Relaxed structures: Co7Ge2Si2

One point defect at a time was put into Co7Ge2Si2: Co-on-Si antisite; Co vacancy (next to 5 Co, 3 Ge and 3 Si); Ge interstitial. The perfect cell has 33 atoms. Its lattice was held, and the atoms relaxed.

Co7Ge2Si2 (P-6m2), spin-polarized, relaxed in r2SCAN:
{"group": "P-6m2", "cell": {"a": 3.866, "c": 10.006}, "sites": [["Co", "1d", "1/3", "2/3", 0.5], ["Co", "2g", 0, 0, 0.1196], ["Co", "2g", 0, 0, 0.3668], ["Co", "2i", "2/3", "1/3", 0.2311], ["Ge", "1e", "2/3", "1/3", 0], ["Ge", "1f", "2/3", "1/3", 0.5], ["Si", "2h", "1/3", "2/3", 0.2689]]}

Co7Ge2Si2 (P-6m2), spin-polarized, relaxed in PBEsol:
{"group": "P-6m2", "cell": {"a": 3.845, "c": 9.772}, "sites": [["Co", "1d", "1/3", "2/3", 0.5], ["Co", "2g", 0, 0, 0.1212], ["Co", "2g", 0, 0, 0.3694], ["Co", "2i", "2/3", "1/3", 0.2388], ["Ge", "1e", "2/3", "1/3", 0], ["Ge", "1f", "2/3", "1/3", 0.5], ["Si", "2h", "1/3", "2/3", 0.2565]]}

A neutral Co-on-Si antisite in Co7Ge2Si2 (P-6m2), 33-atom cell, spin-polarized, relaxed in r2SCAN:
{"group": "P31m", "cell": {"a": 6.696, "c": 10.006}, "sites": [["Co", "1a", 0, 0, 0.4947], ["Co", "1a", 0, 0, 0.7396], ["Co", "2b", "1/3", "2/3", 0.4945], ["Co", "3c", 0, 0.3348, 0.63], ["Co", "3c", 0, 0.335, 0.3674], ["Co", "3c", 0, 0.336, 0.8785], ["Co", "3c", 0, 0.3376, 0.1187], ["Co", "3c", 0, 0.6629, 0.771], ["Co", "3c", 0, 0.667, 0.2341], ["Ge", "3c", 0, 0.6689, 0.5067], ["Ge", "3c", 0, 0.6708, 0.0028], ["Si", "1a", 0, 0, 0.2629], ["Si", "2b", "1/3", "2/3", 0.2642], ["Si", "2b", "1/3", "2/3", 0.7286]]}

A neutral Co-on-Si antisite in Co7Ge2Si2 (P-6m2), 33-atom cell, spin-polarized, relaxed in PBEsol:
{"group": "P31m", "cell": {"a": 6.659, "c": 9.772}, "sites": [["Co", "1a", 0, 0, 0.4995], ["Co", "1a", 0, 0, 0.7546], ["Co", "2b", "1/3", "2/3", 0.5061], ["Co", "3c", 0, 0.3265, 0.6317], ["Co", "3c", 0, 0.3297, 0.8779], ["Co", "3c", 0, 0.3361, 0.1195], ["Co", "3c", 0, 0.3368, 0.3695], ["Co", "3c", 0, 0.6617, 0.7569], ["Co", "3c", 0, 0.668, 0.2357], ["Ge", "3c", 0, 0.6681, 0.4976], ["Ge", "3c", 0, 0.6716, 0.997], ["Si", "1a", 0, 0, 0.2594], ["Si", "2b", "1/3", "2/3", 0.2602], ["Si", "2b", "1/3", "2/3", 0.7483]]}

A neutral Co vacancy (next to 5 Co, 3 Ge and 3 Si) in Co7Ge2Si2 (P-6m2), 33-atom cell, spin-polarized, relaxed in r2SCAN:
{"group": "P31m", "cell": {"a": 6.696, "c": 10.006}, "sites": [["Co", "1a", 0, 0, 0.1269], ["Co", "1a", 0, 0, 0.3711], ["Co", "1a", 0, 0, 0.6365], ["Co", "2b", "1/3", "2/3", 0.1185], ["Co", "2b", "1/3", "2/3", 0.3661], ["Co", "2b", "1/3", "2/3", 0.6308], ["Co", "2b", "1/3", "2/3", 0.8793], ["Co", "3c", 0, 0.3379, 0.2275], ["Co", "3c", 0, 0.3456, 0.7686], ["Co", "3c", 0, 0.6672, 0.5005], ["Ge", "3c", 0, 0.3041, 0.9956], ["Ge", "3c", 0, 0.3341, 0.5033], ["Si", "3c", 0, 0.6712, 0.27], ["Si", "3c", 0, 0.6778, 0.7336]]}

A neutral Co vacancy (next to 5 Co, 3 Ge and 3 Si) in Co7Ge2Si2 (P-6m2), 33-atom cell, spin-polarized, relaxed in PBEsol:
{"group": "P31m", "cell": {"a": 6.659, "c": 9.772}, "sites": [["Co", "1a", 0, 0, 0.1276], ["Co", "1a", 0, 0, 0.3722], ["Co", "1a", 0, 0, 0.6351], ["Co", "2b", "1/3", "2/3", 0.1192], ["Co", "2b", "1/3", "2/3", 0.3681], ["Co", "2b", "1/3", "2/3", 0.6296], ["Co", "2b", "1/3", "2/3", 0.8797], ["Co", "3c", 0, 0.3344, 0.2387], ["Co", "3c", 0, 0.3415, 0.7668], ["Co", "3c", 0, 0.6679, 0.497], ["Ge", "3c", 0, 0.312, 0.0005], ["Ge", "3c", 0, 0.3346, 0.5022], ["Si", "3c", 0, 0.6669, 0.2536], ["Si", "3c", 0, 0.6736, 0.7389]]}

A neutral Ge interstitial in Co7Ge2Si2 (P-6m2), 33-atom cell, spin-polarized, relaxed in PBEsol:
34
Lattice="0 6.6593 0 -5.7671 -3.3296 0 0 0 9.7725" pbc="T T T"
Co -2.182 0.96 0.05
Ge -3.932 2.675 0.022
Ge -1.572 5.246 0.022
Ge -3.943 -0.057 1.18
Co -0.053 0.053 1.247
Co -1.903 3.257 1.247
Co -2.08 -1.099 2.298
Co -3.914 2.078 2.298
Co -5.679 -1.059 2.418
Si -1.855 1.149 2.608
Si -3.882 4.267 2.6
Si -0.168 4.494 2.6
Co -3.798 0.027 3.689
Co -0.072 -0.037 3.66
Co -1.991 3.286 3.66
Ge -0.015 2.211 4.842
Co -3.903 -2.248 4.933
Ge -1.979 -1.124 4.933
Ge -3.885 2.177 4.933
Co -0.054 4.403 4.933
Co -1.918 1.113 5.037
Co -3.866 -0.012 6.2
Co -2.037 3.349 6.187
Co -0.04 6.55 6.187
Co -0.103 2.16 7.233
Si -3.924 -2.263 7.331
Si -0.077 4.393 7.331
Si -2.025 1.051 7.408
Co -2.015 -1.161 7.514
Co -3.936 2.165 7.514
Co -4.105 -0.15 8.58
Co -0.079 0.038 8.565
Co -1.929 3.242 8.565
Ge -0.135 2.142 9.72
